Cubic Mn8V3CrIr4 from first principles

Mn8V3CrIr4 was derived from Ti2CrIr (Fm-3m) by replacing 75% of the Cr by V in an ordered pattern, then replacing Ti by Mn.

r2SCAN: meta-GGA DFT (VASP), gave the structure
PET-OMat-S: machine-learned potential, relaxed for itself

Computing times, on virtual CPUs of a shared Intel Xeon server
Method | k-points | One run
r2SCAN (VASP) | 6×6×6 | not given
r2SCAN (GPAW) | 6×6×6 | 14 min on 8 CPUs
PET-OMat-S | n/a | under 1 s on 1 CPU
PBEsol+DMFT (w2dynamics) | 6×6×6 | not given
One run is the wall time to compute the 16-atom cell from scratch, at fixed geometry with those k-points, plus any analysis of its bands, orbitals and charges, which differs between methods. DMFT's k-points and times are for primitive cells, which can have fewer atoms, and one run covers its bands and all the iterations of its loop.

r2SCAN tends to overstate a metal's moments. The formation energy's elemental references include antiferromagnetic fcc Mn. The spins were started parallel, and another order may lie lower.

The crystal is cubic (Pm-3m). Its primitive cell in fractional coordinates:
a, b, c = 6.058, 6.058, 6.058 Å; α, β, γ = 90°, 90°, 90°
Mn 0.2484 0.2484 0.2516
Mn 0.2484 0.7516 0.7484
Mn 0.7516 0.2484 0.7484
Mn 0.7516 0.7516 0.2516
Mn 0.7516 0.7516 0.7484
Mn 0.7516 0.2484 0.2516
Mn 0.2484 0.7516 0.2516
Mn 0.2484 0.2484 0.7484
V 0 0 0
V 0 0.5 0.5
V 0.5 0 0.5
Cr 0.5 0.5 0
Ir 0.5 0.5 0.5
Ir 0.5 0 0
Ir 0 0.5 0
Ir 0 0 0.5

Property | Method and value
Formation energy (eV/atom) | PET-OMat-S gives −0.207
Volume per atom (Å³) | PET-OMat-S gives 13.41
Bulk modulus (GPa) | PET-OMat-S gives 167

Dynamical mean-field theory (PBEsol+DMFT in w2dynamics; U = 4.5 eV and J = 0.7 eV on Cr d; U = 6 eV and J = 0.76 eV on Mn d; U = 4.9 eV and J = 0.64 eV on V d) describes the paramagnet at 600 K. Such results depend on U and J. The paramagnet is a bad metal, in which d electrons of Mn and Cr scatter too strongly to form quasiparticles, so it has no mass enhancement. It has unscreened d moments of up to 3.4 μB.

At 0 K, PET-OMat-S finds no imaginary vibration at the zone centre.